Relaxed structures: SnGeSi7C3

Biaxial strain was applied to SnGeSi7C3 in the (001) plane. Positive strain is tensile. Indices refer to the conventional cell of the ordered crystal (Cm). The atoms and the rest of the lattice relaxed, so that the only stress is the imposed one.

SnGeSi7C3 (Cm), -1.5% biaxial strain in the (001) plane, relaxed in r2SCAN (VASP):
{"group": "Cm", "cell": {"a": 13.286, "b": 3.388, "c": 8.475, "beta": 104.27}, "sites": [["C", "2a", 0.1485, 0, 0.1863], ["C", "2a", 0.2412, 0.5, 0.9245], ["C", "2a", 0.2947, 0.5, 0.5399], ["Ge", "2a", 0.2169, 0, 0.4385], ["Si", "2a", 0.063, 0.5, 0.152], ["Si", "2a", 0.106, 0.5, 0.7942], ["Si", "2a", 0.252, 0, 0.0528], ["Si", "2a", 0.3412, 0.5, 0.7834], ["Si", "2a", 0.3954, 0.5, 0.42], ["Si", "2a", 0.4092, 0, 0.2485], ["Si", "2a", 0.4585, 0, 0.8828], ["Sn", "2a", 0.0734, 0, 0.5771]]}

SnGeSi7C3 (Cm), -1.5% biaxial strain in the (001) plane, relaxed in PBEsol (VASP):
{"group": "Cm", "cell": {"a": 13.312, "b": 3.321, "c": 8.473, "beta": 103.59}, "sites": [["C", "2a", 0.1517, 0, 0.1879], ["C", "2a", 0.2399, 0.5, 0.9219], ["C", "2a", 0.294, 0.5, 0.5422], ["Ge", "2a", 0.2182, 0, 0.4372], ["Si", "2a", 0.0671, 0.5, 0.1562], ["Si", "2a", 0.1044, 0.5, 0.7976], ["Si", "2a", 0.253, 0, 0.0511], ["Si", "2a", 0.3386, 0.5, 0.7806], ["Si", "2a", 0.3934, 0.5, 0.419], ["Si", "2a", 0.4103, 0, 0.244], ["Si", "2a", 0.4584, 0, 0.8915], ["Sn", "2a", 0.071, 0, 0.5708]]}

SnGeSi7C3 (Cm), -3% biaxial strain in the (001) plane, relaxed in r2SCAN (VASP):
{"group": "Cm", "cell": {"a": 13.084, "b": 3.337, "c": 8.551, "beta": 103.82}, "sites": [["C", "2a", 0.1489, 0, 0.1862], ["C", "2a", 0.2416, 0.5, 0.9241], ["C", "2a", 0.2945, 0.5, 0.5409], ["Ge", "2a", 0.2169, 0, 0.4367], ["Si", "2a", 0.0634, 0.5, 0.1518], ["Si", "2a", 0.1059, 0.5, 0.7963], ["Si", "2a", 0.2526, 0, 0.0523], ["Si", "2a", 0.3408, 0.5, 0.7811], ["Si", "2a", 0.3948, 0.5, 0.4195], ["Si", "2a", 0.4092, 0, 0.248], ["Si", "2a", 0.4586, 0, 0.8863], ["Sn", "2a", 0.0728, 0, 0.5767]]}

SnGeSi7C3 (Cm), -3% biaxial strain in the (001) plane, relaxed in PBEsol (VASP):
{"group": "Cm", "cell": {"a": 13.109, "b": 3.27, "c": 8.565, "beta": 102.96}, "sites": [["C", "2a", 0.1532, 0, 0.1883], ["C", "2a", 0.24, 0.5, 0.9214], ["C", "2a", 0.2933, 0.5, 0.542], ["Ge", "2a", 0.2173, 0, 0.4348], ["Si", "2a", 0.0685, 0.5, 0.1564], ["Si", "2a", 0.1039, 0.5, 0.7995], ["Si", "2a", 0.254, 0, 0.05], ["Si", "2a", 0.3366, 0.5, 0.7766], ["Si", "2a", 0.3935, 0.5, 0.4196], ["Si", "2a", 0.4107, 0, 0.2417], ["Si", "2a", 0.458, 0, 0.8966], ["Sn", "2a", 0.0709, 0, 0.5731]]}

SnGeSi7C3 (Cm), -4.5% biaxial strain in the (001) plane, relaxed in r2SCAN (VASP):
{"group": "Cm", "cell": {"a": 12.882, "b": 3.285, "c": 8.625, "beta": 103.46}, "sites": [["C", "2a", 0.1495, 0, 0.1863], ["C", "2a", 0.2423, 0.5, 0.9242], ["C", "2a", 0.294, 0.5, 0.5412], ["Ge", "2a", 0.2162, 0, 0.4351], ["Si", "2a", 0.0638, 0.5, 0.1517], ["Si", "2a", 0.106, 0.5, 0.7979], ["Si", "2a", 0.2533, 0, 0.0519], ["Si", "2a", 0.3403, 0.5, 0.7786], ["Si", "2a", 0.3944, 0.5, 0.419], ["Si", "2a", 0.4093, 0, 0.2477], ["Si", "2a", 0.4586, 0, 0.8891], ["Sn", "2a", 0.0722, 0, 0.5774]]}

SnGeSi7C3 (Cm), -4.5% biaxial strain in the (001) plane, relaxed in PBEsol (VASP):
{"group": "Cm", "cell": {"a": 12.907, "b": 3.219, "c": 8.66, "beta": 102.41}, "sites": [["C", "2a", 0.1546, 0, 0.1883], ["C", "2a", 0.2404, 0.5, 0.9212], ["C", "2a", 0.2924, 0.5, 0.5412], ["Ge", "2a", 0.216, 0, 0.4319], ["Si", "2a", 0.0696, 0.5, 0.155], ["Si", "2a", 0.1033, 0.5, 0.8025], ["Si", "2a", 0.2551, 0, 0.0487], ["Si", "2a", 0.3355, 0.5, 0.773], ["Si", "2a", 0.3941, 0.5, 0.4214], ["Si", "2a", 0.4112, 0, 0.2399], ["Si", "2a", 0.4564, 0, 0.8999], ["Sn", "2a", 0.0714, 0, 0.5771]]}

SnGeSi7C3 (Cm), -4.5% biaxial strain in the (001) plane, other dimensions held, relaxed in r2SCAN (VASP):
{"group": "Cm", "cell": {"a": 12.882, "b": 3.285, "c": 8.378, "beta": 104.09}, "sites": [["C", "2a", 0.1514, 0, 0.1873], ["C", "2a", 0.2416, 0.5, 0.9239], ["C", "2a", 0.2934, 0.5, 0.5422], ["Ge", "2a", 0.2168, 0, 0.4365], ["Si", "2a", 0.0662, 0.5, 0.1539], ["Si", "2a", 0.1045, 0.5, 0.7971], ["Si", "2a", 0.2538, 0, 0.0514], ["Si", "2a", 0.3397, 0.5, 0.7807], ["Si", "2a", 0.3924, 0.5, 0.4174], ["Si", "2a", 0.4114, 0, 0.2461], ["Si", "2a", 0.4577, 0, 0.8891], ["Sn", "2a", 0.0712, 0, 0.5744]]}

SnGeSi7C3 (Cm), -4.5% biaxial strain in the (001) plane, other dimensions held, relaxed in PBEsol (VASP):
{"group": "Cm", "cell": {"a": 12.907, "b": 3.219, "c": 8.369, "beta": 103.51}, "sites": [["C", "2a", 0.1584, 0, 0.1914], ["C", "2a", 0.2382, 0.5, 0.9197], ["C", "2a", 0.2933, 0.5, 0.5443], ["Ge", "2a", 0.2175, 0, 0.4377], ["Si", "2a", 0.0738, 0.5, 0.1605], ["Si", "2a", 0.1, 0.5, 0.7991], ["Si", "2a", 0.2551, 0, 0.048], ["Si", "2a", 0.3357, 0.5, 0.7783], ["Si", "2a", 0.3892, 0.5, 0.4129], ["Si", "2a", 0.4144, 0, 0.2354], ["Si", "2a", 0.4565, 0, 0.9033], ["Sn", "2a", 0.0678, 0, 0.5692]]}
